Relaxed structures: Ca4ZnO5

Shear strain was applied to Ca4ZnO5 between [001] and [110]. The strain is the decrease of the right angle between them, in hundredths of a radian. Indices refer to the conventional cell of the ordered crystal (I4). On the cubic axes of the simpler crystal in which Ca and Zn aren't told apart, [001] is of the type <100> and [110] is of the type <210>. Only the atoms relaxed in the strained cells.

Ca4ZnO5 (I4), relaxed in HISS (our DFT code):
{"group": "I4", "cell": {"a": 7.363, "c": 4.77}, "sites": [["Ca", "8c", 0.1012, 0.2966, 0], ["O", "2a", 0, 0, 0.0372], ["O", "8c", 0.0936, 0.2881, 0.5036], ["Zn", "2a", 0, 0, 0.4637]]}

Ca4ZnO5 (I4), relaxed in vdW-DF-cx (SIESTA):
{"group": "I4", "cell": {"a": 7.392, "c": 4.751}, "sites": [["Ca", "8c", 0.101, 0.2965, 0.0001], ["O", "2a", 0, 0, 0.0278], ["O", "8c", 0.0948, 0.2905, 0.5031], ["Zn", "2a", 0, 0, 0.4746]]}

Ca4ZnO5 (I4), +1.8% shear strain between [001] and [110], relaxed in HSE06 (our DFT code):
10
Lattice="-2.4392 -5.2468 0 -2.3449 5.2039 0 2.3921 0.0215 -5.2254" pbc="T T T"
Ca -0.023 -3.145 -4.205
O 0.036 2.004 -4.206
O 0.009 -1.019 -3.223
Ca -2.402 -1.039 -3.146
Ca 0.01 1.02 -2.081
O -2.366 0.998 -2.002
O -2.393 -2.023 -1.019
Ca -2.368 3.124 -1.018
O -4.612 -0.04 0
Zn -2.562 -0.03 -0.002

Ca4ZnO5 (I4), +1.8% shear strain between [001] and [110], relaxed in PBEsol (our DFT code):
10
Lattice="-2.4212 -5.2184 0 -2.3277 5.1756 0 2.3744 0.0214 -5.197" pbc="T T T"
Ca -0.023 -3.13 -4.181
O 0.036 2.001 -4.181
O 0.009 -1.015 -3.196
Ca -2.385 -1.036 -3.131
Ca 0.01 1.017 -2.067
O -2.349 0.994 -2
O -2.376 -2.021 -1.016
Ca -2.352 3.11 -1.015
O -4.588 -0.041 0
Zn -2.531 -0.028 -0.001

Ca4ZnO5 (I4), +1.8% shear strain between [001] and [110], relaxed in r2SCAN (our DFT code):
10
Lattice="-2.4346 -5.2438 0 -2.3405 5.2009 0 2.3875 0.0215 -5.2223" pbc="T T T"
Ca -0.023 -3.145 -4.201
O 0.036 2.003 -4.204
O 0.008 -1.018 -3.22
Ca -2.398 -1.041 -3.147
Ca 0.01 1.022 -2.077
O -2.362 0.997 -2.001
O -2.39 -2.023 -1.018
Ca -2.364 3.125 -1.02
O -4.605 -0.041 0
Zn -2.55 -0.029 -0.002

Ca4ZnO5 (I4), +1.8% shear strain between [001] and [110], relaxed in HISS (our DFT code):
10
Lattice="-2.4315 -5.2277 0 -2.3376 5.1849 0 2.3845 0.0214 -5.2063" pbc="T T T"
Ca -0.024 -3.135 -4.188
O 0.036 1.989 -4.193
O 0.009 -1.012 -3.219
Ca -2.395 -1.037 -3.136
Ca 0.01 1.018 -2.072
O -2.359 0.991 -1.986
O -2.386 -2.007 -1.012
Ca -2.361 3.114 -1.016
O -4.592 -0.04 0
Zn -2.558 -0.03 -0.002

Ca4ZnO5 (I4), +1.8% shear strain between [001] and [110], relaxed in vdW-DF-cx (SIESTA):
10
Lattice="-2.4222 -5.2484 0 -2.3287 5.2054 0 2.3755 0.0215 -5.2269" pbc="T T T"
Ca -0.022 -3.149 -4.204
O 0.034 2.015 -4.204
Ca -2.385 -1.042 -3.15
O 0.006 -1.023 -3.212
Ca 0.011 1.023 -2.078
O -2.352 1.001 -2.014
O -2.38 -2.035 -1.023
Ca -2.351 3.129 -1.021
O -4.619 -0.041 0
Zn -2.497 -0.027 -0.001

Ca4ZnO5 (I4), +3.6% shear strain between [001] and [110], relaxed in HSE06 (our DFT code):
10
Lattice="-2.4863 -5.2683 0 -2.2978 5.1824 0 2.3921 0.043 -5.2254" pbc="T T T"
Ca -0.046 -3.144 -4.204
O 0.055 2.006 -4.205
O 0.001 -1.018 -3.222
Ca -2.412 -1.06 -3.147
Ca 0.021 1.022 -2.082
O -2.358 0.976 -2.001
O -2.412 -2.043 -1.019
Ca -2.345 3.103 -1.017
O -4.612 -0.081 -0.001
Zn -2.563 -0.06 -0.004

Ca4ZnO5 (I4), +3.6% shear strain between [001] and [110], relaxed in PBEsol (our DFT code):
10
Lattice="-2.468 -5.2397 0 -2.2809 5.1543 0 2.3744 0.0427 -5.197" pbc="T T T"
Ca -0.046 -3.129 -4.18
O 0.055 2.002 -4.181
O 0 -1.015 -3.196
Ca -2.396 -1.056 -3.132
Ca 0.021 1.018 -2.068
O -2.34 0.973 -1.999
O -2.395 -2.042 -1.016
Ca -2.329 3.089 -1.014
O -4.587 -0.081 0
Zn -2.531 -0.056 -0.003

Ca4ZnO5 (I4), +3.6% shear strain between [001] and [110], relaxed in r2SCAN (our DFT code):
10
Lattice="-2.4816 -5.2653 0 -2.2935 5.1794 0 2.3875 0.0429 -5.2223" pbc="T T T"
Ca -0.047 -3.145 -4.2
O 0.055 2.004 -4.204
O 0 -1.018 -3.22
Ca -2.409 -1.061 -3.148
Ca 0.02 1.023 -2.078
O -2.354 0.975 -2
O -2.409 -2.043 -1.018
Ca -2.341 3.104 -1.018
O -4.605 -0.081 0
Zn -2.551 -0.058 -0.004

Ca4ZnO5 (I4), +3.6% shear strain between [001] and [110], relaxed in HISS (our DFT code):
10
Lattice="-2.4785 -5.2491 0 -2.2906 5.1635 0 2.3845 0.0428 -5.2063" pbc="T T T"
Ca -0.047 -3.134 -4.187
O 0.055 1.991 -4.192
O 0.001 -1.012 -3.219
Ca -2.405 -1.057 -3.138
Ca 0.02 1.02 -2.072
O -2.351 0.969 -1.985
O -2.405 -2.028 -1.012
Ca -2.337 3.093 -1.015
O -4.591 -0.081 -0.001
Zn -2.559 -0.06 -0.004

Ca4ZnO5 (I4), +3.6% shear strain between [001] and [110], relaxed in vdW-DF-cx (SIESTA):
10
Lattice="-2.469 -5.2699 0 -2.2819 5.1839 0 2.3755 0.043 -5.2269" pbc="T T T"
Ca -0.046 -3.148 -4.204
O 0.054 2.015 -4.204
Ca -2.395 -1.063 -3.151
O -0.002 -1.023 -3.212
Ca 0.021 1.024 -2.078
O -2.344 0.98 -2.013
O -2.399 -2.057 -1.023
Ca -2.328 3.108 -1.021
O -4.619 -0.082 0
Zn -2.497 -0.053 -0.003

Ca4ZnO5 (I4), +5.4% shear strain between [001] and [110], relaxed in HSE06 (our DFT code):
10
Lattice="-2.5334 -5.2898 0 -2.2507 5.1609 0 2.3921 0.0645 -5.2254" pbc="T T T"
Ca -0.07 -3.143 -4.203
O 0.075 2.008 -4.204
O -0.007 -1.018 -3.223
Ca -2.423 -1.08 -3.149
Ca 0.031 1.023 -2.082
O -2.349 0.954 -2
O -2.43 -2.064 -1.019
Ca -2.321 3.081 -1.015
O -4.612 -0.121 -0.001
Zn -2.564 -0.091 -0.006

Ca4ZnO5 (I4), +5.4% shear strain between [001] and [110], relaxed in PBEsol (our DFT code):
10
Lattice="-2.5148 -5.2611 0 -2.2341 5.1329 0 2.3744 0.0641 -5.197" pbc="T T T"
Ca -0.069 -3.128 -4.179
O 0.075 2.003 -4.181
O -0.008 -1.015 -3.196
Ca -2.406 -1.076 -3.134
Ca 0.031 1.02 -2.068
O -2.332 0.951 -1.997
O -2.414 -2.063 -1.016
Ca -2.306 3.068 -1.013
O -4.587 -0.122 0
Zn -2.532 -0.085 -0.004

Ca4ZnO5 (I4), +5.4% shear strain between [001] and [110], relaxed in r2SCAN (our DFT code):
10
Lattice="-2.5286 -5.2868 0 -2.2464 5.1579 0 2.3875 0.0644 -5.2223" pbc="T T T"
Ca -0.07 -3.144 -4.199
O 0.075 2.006 -4.203
O -0.008 -1.017 -3.22
Ca -2.419 -1.081 -3.149
Ca 0.031 1.025 -2.078
O -2.345 0.953 -1.999
O -2.427 -2.064 -1.018
Ca -2.318 3.083 -1.017
O -4.605 -0.122 -0.001
Zn -2.552 -0.088 -0.005

Ca4ZnO5 (I4), +5.4% shear strain between [001] and [110], relaxed in HISS (our DFT code):
10
Lattice="-2.5254 -5.2705 0 -2.2436 5.1421 0 2.3845 0.0642 -5.2063" pbc="T T T"
Ca -0.071 -3.133 -4.186
O 0.074 1.994 -4.191
O -0.008 -1.011 -3.219
Ca -2.415 -1.077 -3.139
Ca 0.03 1.021 -2.073
O -2.343 0.948 -1.984
O -2.423 -2.048 -1.012
Ca -2.313 3.072 -1.013
O -4.591 -0.121 -0.001
Zn -2.56 -0.091 -0.006

Ca4ZnO5 (I4), +5.4% shear strain between [001] and [110], relaxed in vdW-DF-cx (SIESTA):
10
Lattice="-2.5158 -5.2914 0 -2.2351 5.1624 0 2.3755 0.0645 -5.2269" pbc="T T T"
Ca -0.069 -3.148 -4.203
O 0.073 2.016 -4.204
Ca -2.405 -1.083 -3.152
O -0.01 -1.022 -3.212
Ca 0.031 1.025 -2.078
O -2.335 0.958 -2.011
O -2.418 -2.078 -1.024
Ca -2.305 3.087 -1.02
O -4.619 -0.123 0
Zn -2.498 -0.08 -0.004
